Computed properties of NaTlAu2Te2 (P-3m1)

The starting structure is a calculated one from the Open Quantum Materials Database.

Method
r2SCAN: meta-GGA DFT (VASP), gave the structure
PBEsol: plane-wave DFT (VASP), relaxed for itself
PET-OMAD-S: machine-learned potential, relaxed for itself
TM: meta-GGA DFT (VASP), relaxed for itself

Computing times, on virtual CPUs of a shared Intel Xeon server
Method | k-points | One run
r2SCAN (VASP) | 7×7×3 | not given
r2SCAN (GPAW) | 7×7×3 | 2.5 min on 2 CPUs
PBEsol (VASP) | 7×7×3 | not given
rSCAN (GPAW) | 7×7×3 | 2.8 min on 2 CPUs
TM (VASP) | 7×7×3 | not given
HSE06 (VASP) | 4×4×2 | not given
PET-OMAD-S | n/a | under 1 s on 1 CPU
One run is the wall time to compute the 6-atom cell from scratch, at fixed geometry with those k-points, plus any analysis of its bands, orbitals and charges, which differs between methods.

TM is Tao and Mo's meta-GGA, which comes from an expansion of the density matrix.

Structure
data_NaTlAu2Te2
_symmetry_space_group_name_H-M 'P-3m1'
_symmetry_Int_Tables_number 164
_cell_length_a 4.677
_cell_length_b 4.677
_cell_length_c 8.999
_cell_angle_alpha 90
_cell_angle_beta 90
_cell_angle_gamma 120
loop_
_atom_site_label
_atom_site_fract_x
_atom_site_fract_y
_atom_site_fract_z
Na1 0 0 0
Te1 0.6667 0.3333 0.2358
Au1 0.3333 0.6667 0.2261
Tl1 0 0 0.5

Properties
Property | r2SCAN | PBEsol | PET-OMAD-S | TM
Formation energy (eV/atom) | −0.430 | −0.312 | −0.281 | −0.273
Volume per atom (Å³) | 28.41 | 27.26 | 27.38 | 26.65
Bulk modulus (GPa) | n/a | 38 | 37 | n/a
Shear modulus (GPa) | n/a | 13 | 14 | n/a
Debye temperature from elasticity (K) | n/a | 135 | 141 | n/a
Highest TO phonon at Γ (cm⁻¹) | n/a | 139 | 139 | n/a

It has no band gap in r2SCAN. The hybrid B1WC in the program VASP has no result, as it ends with partly filled bands, in which exact exchange at long range can trap a run.

Stability
At 0 K, PBEsol finds no imaginary vibration at the zone centre.